Relaxed structures: La5Al2Sn

One point defect at a time was put into La5Al2Sn: Al-on-Sn antisite; La vacancy (14-fold site). The perfect cell has 32 atoms. Its lattice was held, and the atoms relaxed.

La5Al2Sn (I4/mcm), relaxed in r2SCAN:
{"group": "I4/mcm", "cell": {"a": 8.669, "c": 13.481}, "sites": [["Al", "8h", 0.1165, 0.3835, 0.5], ["La", "4c", 0, 0, 0], ["La", "16l", 0.174, 0.326, 0.1493], ["Sn", "4a", 0, 0, 0.25]]}

La5Al2Sn (I4/mcm), relaxed in PBEsol:
{"group": "I4/mcm", "cell": {"a": 8.502, "c": 13.242}, "sites": [["Al", "8h", 0.117, 0.383, 0.5], ["La", "4c", 0, 0, 0], ["La", "16l", 0.1739, 0.3261, 0.1519], ["Sn", "4a", 0, 0, 0.25]]}

La5Al2Sn (I4/mcm), relaxed in r2SCAN+SOC:
{"group": "I4/mcm", "cell": {"a": 8.666, "c": 13.486}, "sites": [["Al", "8h", 0.1166, 0.3834, 0.5], ["La", "4c", 0, 0, 0], ["La", "16l", 0.1738, 0.3262, 0.1492], ["Sn", "4a", 0, 0, 0.25]]}

A neutral Al-on-Sn antisite in La5Al2Sn (I4/mcm), 32-atom cell, relaxed in r2SCAN:
{"group": "P422", "cell": {"a": 8.669, "c": 13.481}, "sites": [["Al", "1b", 0, 0, 0.5], ["Al", "8p", 0.1158, 0.3844, 0.248], ["La", "2g", 0, 0, 0.2597], ["La", "2h", 0.5, 0.5, 0.2514], ["La", "8p", 0.1727, 0.3242, 0.601], ["La", "8p", 0.1742, 0.3243, 0.9005], ["Sn", "1a", 0, 0, 0], ["Sn", "1c", 0.5, 0.5, 0], ["Sn", "1d", 0.5, 0.5, 0.5]]}

A neutral Al-on-Sn antisite in La5Al2Sn (I4/mcm), 32-atom cell, relaxed in PBEsol:
{"group": "P422", "cell": {"a": 8.502, "c": 13.242}, "sites": [["Al", "1b", 0, 0, 0.5], ["Al", "8p", 0.1167, 0.383, 0.2481], ["La", "2g", 0, 0, 0.2605], ["La", "2h", 0.5, 0.5, 0.251], ["La", "8p", 0.1728, 0.3253, 0.5989], ["La", "8p", 0.174, 0.3249, 0.9026], ["Sn", "1a", 0, 0, 0], ["Sn", "1c", 0.5, 0.5, 0], ["Sn", "1d", 0.5, 0.5, 0.5]]}

A neutral Al-on-Sn antisite in La5Al2Sn (I4/mcm), 32-atom cell, relaxed in r2SCAN+SOC:
{"group": "P422", "cell": {"a": 8.666, "c": 13.486}, "sites": [["Al", "1b", 0, 0, 0.5], ["Al", "8p", 0.1159, 0.3843, 0.248], ["La", "2g", 0, 0, 0.2598], ["La", "2h", 0.5, 0.5, 0.2515], ["La", "8p", 0.1726, 0.3244, 0.601], ["La", "8p", 0.1741, 0.3244, 0.9004], ["Sn", "1a", 0, 0, 0], ["Sn", "1c", 0.5, 0.5, 0], ["Sn", "1d", 0.5, 0.5, 0.5]]}

A neutral La vacancy (14-fold site) in La5Al2Sn (I4/mcm), 32-atom cell, relaxed in r2SCAN:
{"group": "P4/m", "cell": {"a": 8.669, "c": 13.481}, "sites": [["Al", "4j", 0.12, 0.5968, 0], ["Al", "4k", 0.115, 0.3845, 0.5], ["La", "1b", 0, 0, 0.5], ["La", "1c", 0.5, 0.5, 0], ["La", "1d", 0.5, 0.5, 0.5], ["La", "8l", 0.168, 0.3068, 0.1434], ["La", "8l", 0.1743, 0.6716, 0.3477], ["Sn", "2g", 0, 0, 0.2544], ["Sn", "2h", 0.5, 0.5, 0.2469]]}

A neutral La vacancy (14-fold site) in La5Al2Sn (I4/mcm), 32-atom cell, relaxed in PBEsol:
{"group": "P4/m", "cell": {"a": 8.502, "c": 13.242}, "sites": [["Al", "4j", 0.1209, 0.5997, 0], ["Al", "4k", 0.116, 0.3829, 0.5], ["La", "1b", 0, 0, 0.5], ["La", "1c", 0.5, 0.5, 0], ["La", "1d", 0.5, 0.5, 0.5], ["La", "8l", 0.1681, 0.3084, 0.1458], ["La", "8l", 0.1741, 0.6708, 0.3457], ["Sn", "2g", 0, 0, 0.2533], ["Sn", "2h", 0.5, 0.5, 0.2464]]}

A neutral La vacancy (14-fold site) in La5Al2Sn (I4/mcm), 32-atom cell, relaxed in r2SCAN+SOC:
{"group": "P4/m", "cell": {"a": 8.666, "c": 13.486}, "sites": [["Al", "4j", 0.1201, 0.5968, 0], ["Al", "4k", 0.115, 0.3844, 0.5], ["La", "1b", 0, 0, 0.5], ["La", "1c", 0.5, 0.5, 0], ["La", "1d", 0.5, 0.5, 0.5], ["La", "8l", 0.1679, 0.3068, 0.1434], ["La", "8l", 0.1743, 0.6714, 0.3477], ["Sn", "2g", 0, 0, 0.2546], ["Sn", "2h", 0.5, 0.5, 0.2468]]}
